Crystal record: Pd4Ni2Si5Ge3 (Cm)

Pd4Ni2Si5Ge3 was modelled from Pd2NiGe4 (R-3m) by replacing 62.5% of the Ge by Si in an ordered pattern.

Structure relaxed by r2SCAN in our DFT code. Also run on that structure: the hybrid HSE06 (our DFT code) and the hybrid HSE12s (our DFT code). Relaxed separately: PBEsol (our DFT code).

Computing times, on virtual CPUs of a shared AMD EPYC server
Method | k-points | One run
r2SCAN (our DFT code) | 8×5×8 | 2.9 min on 2 CPUs
r2SCAN (VASP) | 8×5×8 | not given
PBEsol (our DFT code) | 8×5×8 | 3.3 min on 1 CPU
r2SCAN (our DFT code, second run) | 8×5×8 | 2.3 min on 2 CPUs
HSE06 (our DFT code) | 8×5×8 | 4.4 min on 16 CPUs
HSE12s (our DFT code) | 8×5×8 | 2.6 min on 16 CPUs
PBEsol+DMFT (w2dynamics) | 10×6×10 | not given
One run is the wall time to compute the 14-atom cell from scratch, at fixed geometry with those k-points, plus any analysis of its bands, orbitals and charges, which differs between methods. DMFT's k-points and times are for primitive cells, which can have fewer atoms, and one run covers its bands and all the iterations of its loop.

The properties listed below are for a state with no moment on Ni. HSE06 tends to make a metal's bands too wide and its moments too large, so a GGA is often nearer to measurement. HSE12s tends to make a metal's bands too wide and its moments too large, so a GGA is often nearer to measurement. HSE12s is a refit of the screened hybrid HSE06, with more exact exchange of half the range. The density of states is a broadened average over interpolated bands, and can be 20% or more from the value at the Fermi level itself.

Property | Method and value
Formation energy (eV/atom) | r2SCAN gives −0.243, PBEsol gives −0.355
Volume per atom (Å³) | r2SCAN gives 15.29, PBEsol gives 15.01
Density of states within 0.4 eV of E_F (states/eV per atom) | r2SCAN gives 0.31, HSE06 gives 0.26, PBEsol gives 0.34, HSE12s gives 0.26

It has no band gap in r2SCAN. It has none in HSE06 or HSE12s either. The machine-learned potential MACE-MPA-0 has no result, as it relaxes the crystal to another structure. Dynamical mean-field theory (PBEsol+DMFT in w2dynamics; U = 8.5 eV and J = 0.93 eV on Ni d; U = 5.1 eV and J = 0.7 eV on Pd d) describes the paramagnet at 600 K. Such results depend on U and J. The paramagnet is a Fermi liquid. It has a mass enhancement of 1.0 and no large unscreened d moment.

Its r2SCAN energy of mixing from Pd2NiGe4 and Pd2NiSi4 in the R-3m structure is +17 meV/atom.

The crystal is monoclinic (Cm). Its primitive cell in POSCAR format:
Pd4Ni2Si5Ge3
1.0
-3.7223 0 0
0 -6.344 0.0474
1.8611 0.9895 9.0604
Ni Si Ge Pd
2 5 3 4
Direct
0.9963 0.996 0.9926
0.5049 0.4888 0.0098
0.3134 0.1001 0.6269
0.7742 0.5647 0.5484
0.0497 0.6812 0.0995
0.5502 0.16 0.1005
0.4532 0.8073 0.9065
0.1939 0.4024 0.3877
0.7278 0.9671 0.4556
0.9424 0.32 0.8847
0.1361 0.0304 0.2721
0.6424 0.6355 0.2848
0.3554 0.4723 0.7108
0.8602 0.8743 0.7203